Relaxed structures: TaNbRu6

One point defect at a time was put into TaNbRu6: Ru vacancy (next to 4 Nb and 8 Ru); Ta vacancy; Nb-on-Ta antisite. The perfect cell has 32 atoms. Its lattice was held, and the atoms relaxed.

A neutral Ru vacancy (next to 4 Nb and 8 Ru) in TaNbRu6 (P4/mmm), 32-atom cell, relaxed in PBEsol (VASP):
{"group": "I4/mmm", "cell": {"a": 7.718, "c": 15.357}, "sites": [["Nb", "8h", 0.2474, 0.2474, 0.5], ["Ru", "2a", 0, 0, 0], ["Ru", "4c", 0, 0.5, 0], ["Ru", "4d", 0, 0.5, 0.25], ["Ru", "4e", 0, 0, 0.2494], ["Ru", "16n", 0, 0.2479, 0.3739], ["Ru", "16n", 0, 0.2494, 0.1235], ["Ta", "8f", 0.25, 0.25, 0.25]]}

A neutral Ta vacancy in TaNbRu6 (P4/mmm), 32-atom cell, relaxed in PBEsol (VASP):
{"group": "I4/mmm", "cell": {"a": 7.718, "c": 15.357}, "sites": [["Nb", "4d", 0, 0.5, 0.25], ["Nb", "4e", 0, 0, 0.253], ["Ru", "8f", 0.25, 0.25, 0.25], ["Ru", "8h", 0.2405, 0.2405, 0], ["Ru", "16n", 0, 0.2428, 0.122], ["Ru", "16n", 0, 0.2493, 0.3754], ["Ta", "2b", 0, 0, 0.5], ["Ta", "4c", 0, 0.5, 0]]}

A neutral Nb-on-Ta antisite in TaNbRu6 (P4/mmm), 32-atom cell, relaxed in PBEsol (VASP):
{"group": "I4/mmm", "cell": {"a": 7.718, "c": 15.357}, "sites": [["Nb", "2a", 0, 0, 0], ["Nb", "4d", 0, 0.5, 0.25], ["Nb", "4e", 0, 0, 0.25], ["Ru", "8f", 0.25, 0.25, 0.25], ["Ru", "8h", 0.2499, 0.2499, 0.5], ["Ru", "16n", 0, 0.2499, 0.125], ["Ru", "16n", 0, 0.2501, 0.375], ["Ta", "2b", 0, 0, 0.5], ["Ta", "4c", 0, 0.5, 0]]}
